Relaxed structures: Zn2PN3

In Zn2PN3, one P atom in 6 was replaced by Co or Se. All runs used one cell of 36 atoms, in which the atoms and the lattice relaxed.

Zn2PN3 (Cmc21), relaxed in r2SCAN+rVV10:
{"group": "Cmc2_1", "cell": {"a": 9.306, "b": 5.434, "c": 4.921}, "sites": [["N", "4a", 0, 0.1193, 0.334], ["N", "8b", 0.1447, 0.3044, 0.9041], ["P", "4a", 0, 0.1601, 0.9874], ["Zn", "8b", 0.1648, 0.3406, 0.4998]]}

Co substituting for P in Zn2PN3 (Cmc21), 1 in 6, relaxed in HSE06:
36
Lattice="4.6812 2.7209 4.9622 -4.6812 2.7209 4.9622 0 -5.4674 4.9762" pbc="T T T"
N -1.412 1.027 1.963
N 1.412 1.027 1.963
N 0 -3.367 4.117
N 0 2.047 4.258
N -1.353 -1.069 4.472
N 1.353 -1.069 4.472
N -3.334 1.655 4.496
N 3.334 1.655 4.496
P 0 -1.848 4.883
Zn -1.54 0.867 4.984
Zn 1.54 0.867 4.984
N 0 -2.031 6.57
N 0 3.372 6.641
N -3.331 -1.664 6.978
N 3.331 -1.664 6.978
N -1.342 1.053 6.995
N 1.342 1.053 6.995
Co 0 -3.629 7.409
P 0 1.848 7.398
Zn -1.519 -0.902 7.455
Zn 1.519 -0.902 7.455
Zn -3.126 1.817 7.45
Zn 3.126 1.817 7.45
N 0 2.077 9.104
N -1.339 -1.089 9.469
N 1.339 -1.089 9.469
Zn -3.136 -1.857 9.892
P 0 -1.886 9.9
Zn 3.136 -1.857 9.892
Zn -1.549 0.855 9.933
Zn 1.549 0.855 9.933
P 0 3.588 9.863
N 0 3.355 11.57
P 0 1.844 12.338
Zn -1.518 -0.878 12.433
Zn 1.518 -0.878 12.433

Co substituting for P in Zn2PN3 (Cmc21), 1 in 6, relaxed in PBEsol:
36
Lattice="4.6523 2.7017 4.9755 -4.6523 2.7017 4.9755 0 -5.4334 4.9919" pbc="T T T"
N -1.429 1.008 1.952
N 1.429 1.008 1.952
N 0 -3.365 4.136
N 0 2.01 4.284
N -1.361 -1.052 4.471
N 1.361 -1.052 4.471
N -3.297 1.654 4.498
N 3.297 1.654 4.498
P 0 -1.832 4.898
Zn -1.528 0.861 5.008
Zn 1.528 0.861 5.008
N 0 -2 6.592
N 0 3.366 6.668
N -3.295 -1.665 6.985
N 3.295 -1.665 6.985
N -1.349 1.031 7.006
N 1.349 1.031 7.006
Co 0 -3.613 7.435
P 0 1.829 7.42
Zn -1.503 -0.908 7.481
Zn 1.503 -0.908 7.481
Zn -3.106 1.813 7.477
Zn 3.106 1.813 7.477
N 0 2.045 9.136
N -1.343 -1.076 9.481
N 1.343 -1.076 9.481
P 0 -1.879 9.928
Zn -3.117 -1.842 9.933
Zn 3.117 -1.842 9.933
P 0 3.568 9.892
Zn -1.538 0.847 9.968
Zn 1.538 0.847 9.968
N 0 3.35 11.611
P 0 1.823 12.373
Zn -1.513 -0.879 12.476
Zn 1.513 -0.879 12.476

Co substituting for P in Zn2PN3 (Cmc21), 1 in 6, relaxed in r2SCAN:
36
Lattice="4.6687 2.7123 4.9706 -4.6687 2.7123 4.9706 0 -5.4524 4.9858" pbc="T T T"
N -1.429 1.014 1.955
N 1.429 1.014 1.955
N 0 -3.366 4.129
N 0 2.029 4.281
N -1.356 -1.06 4.471
N 1.356 -1.06 4.471
N -3.319 1.654 4.499
N 3.319 1.654 4.499
P 0 -1.838 4.89
Zn -1.537 0.865 4.998
Zn 1.537 0.865 4.998
N 0 -2.009 6.58
N 0 3.371 6.66
N -3.316 -1.664 6.985
N 3.316 -1.664 6.985
N -1.344 1.042 7.004
N 1.344 1.042 7.004
Co 0 -3.623 7.424
P 0 1.838 7.413
Zn -1.512 -0.906 7.469
Zn 1.512 -0.906 7.469
Zn -3.114 1.819 7.463
Zn 3.114 1.819 7.463
N 0 2.061 9.124
N -1.339 -1.085 9.479
N 1.339 -1.085 9.479
Zn -3.126 -1.85 9.918
P 0 -1.884 9.919
Zn 3.126 -1.85 9.918
P 0 3.58 9.881
Zn -1.546 0.85 9.954
Zn 1.546 0.85 9.954
N 0 3.354 11.595
P 0 1.834 12.36
Zn -1.519 -0.879 12.458
Zn 1.519 -0.879 12.458

Co substituting for P in Zn2PN3 (Cmc21), 1 in 6, relaxed in r2SCAN+rVV10:
36
Lattice="4.6566 2.7052 4.9601 -4.6566 2.7052 4.9601 0 -5.4386 4.9756" pbc="T T T"
N -1.426 1.01 1.949
N 1.426 1.01 1.949
N 0 -3.361 4.122
N 0 2.021 4.273
N -1.355 -1.057 4.461
N 1.355 -1.057 4.461
N -3.308 1.652 4.489
N 3.308 1.652 4.489
P 0 -1.833 4.882
Zn -1.533 0.862 4.987
Zn 1.533 0.862 4.987
N 0 -2.003 6.569
N 0 3.364 6.648
N -3.305 -1.661 6.969
N 3.305 -1.661 6.969
N -1.343 1.038 6.988
N 1.343 1.038 6.988
Co 0 -3.615 7.411
Zn -3.108 1.814 7.447
P 0 1.833 7.398
Zn 3.108 1.814 7.447
Zn -1.507 -0.905 7.453
Zn 1.507 -0.905 7.453
N 0 2.054 9.108
N -1.338 -1.081 9.458
N 1.338 -1.081 9.458
P 0 -1.879 9.9
Zn -3.12 -1.845 9.897
Zn 3.12 -1.845 9.897
Zn -1.541 0.848 9.932
Zn 1.541 0.848 9.932
P 0 3.571 9.862
N 0 3.347 11.573
P 0 1.828 12.335
Zn -1.516 -0.878 12.432
Zn 1.516 -0.878 12.432

Se substituting for P in Zn2PN3 (Cmc21), 1 in 6, spin-polarized, relaxed in HSE06:
36
Lattice="4.6771 2.7226 5.0709 -4.6771 2.7226 5.0709 0 -5.4572 5.0778" pbc="T T T"
N 0 -3.346 4.146
N -1.365 -1.046 4.503
N 1.365 -1.046 4.503
N -3.328 1.638 4.579
N 3.328 1.638 4.579
N 0 1.973 4.704
P 0 -1.808 4.882
Zn -1.577 0.843 5.174
Zn 1.577 0.843 5.174
N 0 -1.953 6.575
N 0 3.412 6.86
N -1.417 -4.42 6.988
N 1.417 -4.42 6.988
N -3.32 -1.657 7.107
N 3.32 -1.657 7.107
N -1.346 1.06 7.192
N 1.346 1.06 7.192
Se 0 -3.536 7.5
Zn -3.127 1.852 7.589
P 0 1.856 7.59
Zn 3.127 1.852 7.589
Zn -1.528 -0.872 7.652
Zn 1.528 -0.872 7.652
N 0 2.063 9.309
N -1.323 -1.115 9.674
N 1.323 -1.115 9.674
Zn -3.127 -1.87 10.062
Zn 3.127 -1.87 10.062
Zn -1.554 0.844 10.148
Zn 1.554 0.844 10.148
P 0 3.578 10.065
P 0 -1.899 10.206
N 0 3.361 11.786
P 0 1.856 12.572
Zn -1.53 -0.875 12.718
Zn 1.53 -0.875 12.718

Se substituting for P in Zn2PN3 (Cmc21), 1 in 6, spin-polarized, relaxed in PBEsol:
36
Lattice="4.6503 2.7007 5.069 -4.6503 2.7007 5.069 0 -5.4375 5.0889" pbc="T T T"
N -1.431 1.011 1.908
N 1.431 1.011 1.908
N 0 -3.351 4.168
N -1.376 -1.039 4.497
N 1.376 -1.039 4.497
N -3.296 1.634 4.572
N 3.296 1.634 4.572
N 0 1.94 4.689
P 0 -1.794 4.894
Zn -1.569 0.833 5.177
Zn 1.569 0.833 5.177
N 0 -1.908 6.591
N 0 3.398 6.862
N -3.286 -1.671 7.102
N 3.286 -1.671 7.102
N -1.354 1.031 7.179
N 1.354 1.031 7.179
Se 0 -3.537 7.533
Zn -3.113 1.825 7.594
P 0 1.829 7.585
Zn 3.113 1.825 7.594
Zn -1.514 -0.885 7.658
Zn 1.514 -0.885 7.658
N 0 2.022 9.316
N -1.329 -1.116 9.669
N 1.329 -1.116 9.669
Zn -3.115 -1.867 10.076
Zn 3.115 -1.867 10.076
P 0 3.549 10.066
P 0 -1.907 10.209
Zn -1.542 0.823 10.156
Zn 1.542 0.823 10.156
N 0 3.34 11.797
P 0 1.82 12.577
Zn -1.52 -0.888 12.734
Zn 1.52 -0.888 12.734

Se substituting for P in Zn2PN3 (Cmc21), 1 in 6, spin-polarized, relaxed in r2SCAN:
36
Lattice="4.6645 2.7151 5.0773 -4.6645 2.7151 5.0773 0 -5.4462 5.0864" pbc="T T T"
N 0 -3.346 4.159
N -1.369 -1.038 4.504
N 1.369 -1.038 4.504
N -3.314 1.637 4.581
N 3.314 1.637 4.581
N 0 1.962 4.719
P 0 -1.797 4.891
Zn -1.574 0.842 5.185
Zn 1.574 0.842 5.185
N 0 -1.927 6.587
N 0 3.411 6.875
N -1.427 -4.423 6.99
N 1.427 -4.423 6.99
N -3.305 -1.66 7.113
N 3.305 -1.66 7.113
N -1.348 1.05 7.198
N 1.348 1.05 7.198
Se 0 -3.54 7.515
Zn -3.119 1.843 7.601
P 0 1.846 7.602
Zn 3.119 1.843 7.601
Zn -1.521 -0.875 7.665
Zn 1.521 -0.875 7.665
N 0 2.048 9.327
N -1.324 -1.11 9.684
N 1.324 -1.11 9.684
Zn -3.12 -1.866 10.074
Zn 3.12 -1.866 10.074
P 0 3.57 10.078
P 0 -1.896 10.222
Zn -1.551 0.838 10.165
Zn 1.551 0.838 10.165
N 0 3.359 11.806
P 0 1.845 12.589
Zn -1.527 -0.875 12.74
Zn 1.527 -0.875 12.74

Se substituting for P in Zn2PN3 (Cmc21), 1 in 6, spin-polarized, relaxed in r2SCAN+rVV10:
36
Lattice="4.6526 2.7055 5.0632 -4.6526 2.7055 5.0632 0 -5.4349 5.0765" pbc="T T T"
N 0 -3.342 4.153
N -1.368 -1.038 4.491
N 1.368 -1.038 4.491
N -3.304 1.633 4.569
N 3.304 1.633 4.569
N 0 1.949 4.703
P 0 -1.794 4.881
Zn -1.572 0.835 5.171
Zn 1.572 0.835 5.171
N 0 -1.919 6.574
N 0 3.4 6.857
N -1.423 -4.414 6.977
N 1.423 -4.414 6.977
N -3.294 -1.66 7.094
N 3.294 -1.66 7.094
N -1.347 1.042 7.178
N 1.347 1.042 7.178
Se 0 -3.53 7.506
Zn -1.516 -0.879 7.645
Zn 1.516 -0.879 7.645
Zn -3.113 1.835 7.578
P 0 1.836 7.581
Zn 3.113 1.835 7.578
N 0 2.035 9.305
N -1.323 -1.113 9.658
N 1.323 -1.113 9.658
Zn -3.115 -1.863 10.05
Zn 3.115 -1.863 10.05
Zn -1.546 0.83 10.137
Zn 1.546 0.83 10.137
P 0 3.556 10.053
P 0 -1.898 10.197
N 0 3.346 11.777
P 0 1.833 12.557
Zn -1.524 -0.879 12.709
Zn 1.524 -0.879 12.709
